Relaxed structures: V2O5

The outermost plane of O on both faces of a (010) film of V2O5 was replaced by S or Se. The film has 14 atoms in its cell. They relaxed, at the in-plane lattice that an earlier step gave it.

A (010) film of V2O5, about 12 Å thick, relaxed in PBEsol (Quantum ESPRESSO):
14
Lattice="3.5404 0 0 0 4.3357 0 0 0 23.0382" pbc="T T F"
O 1.593 4.201 6.461
O 3.363 1.855 6.746
V 3.363 0.271 6.9
O 3.363 0 8.636
V 3.363 0.474 10.344
O 3.363 2.057 10.307
O 1.593 0.02 10.738
O 3.363 4.315 12.3
O 1.593 2.279 12.731
V 1.593 3.862 12.694
O 1.593 0 14.402
V 1.593 4.064 16.138
O 1.593 2.48 16.292
O 3.363 0.135 16.577

A (010) film of V2O5, about 12 Å thick, with S for the outermost O, relaxed in PBEsol (Quantum ESPRESSO):
14
Lattice="3.5404 0 0 0 4.3357 0 0 0 23.1161" pbc="T T F"
S 1.593 4.234 5.792
V 3.363 0.519 6.98
O 3.363 2.106 7.03
O 3.363 0.027 8.673
V 3.363 0.484 10.389
O 3.363 2.067 10.356
O 1.593 0.025 10.768
O 3.363 4.311 12.348
V 1.593 3.852 12.727
O 1.593 2.269 12.76
O 1.593 4.309 14.443
O 1.593 2.229 16.086
V 1.593 3.817 16.137
S 3.363 0.102 17.324

A (010) film of V2O5, about 12 Å thick, with Se for the outermost O, relaxed in PBEsol (Quantum ESPRESSO):
14
Lattice="3.5404 0 0 0 4.3357 0 0 0 23.1161" pbc="T T F"
Se 1.593 4.209 5.599
V 3.363 0.538 6.984
O 3.363 2.126 7.035
O 3.363 0.03 8.672
V 3.363 0.485 10.391
O 3.363 2.068 10.357
O 1.593 0.023 10.766
O 3.363 4.313 12.35
V 1.593 3.851 12.725
O 1.593 2.268 12.759
O 1.593 4.306 14.444
O 1.593 2.21 16.081
V 1.593 3.798 16.132
Se 3.363 0.126 17.517
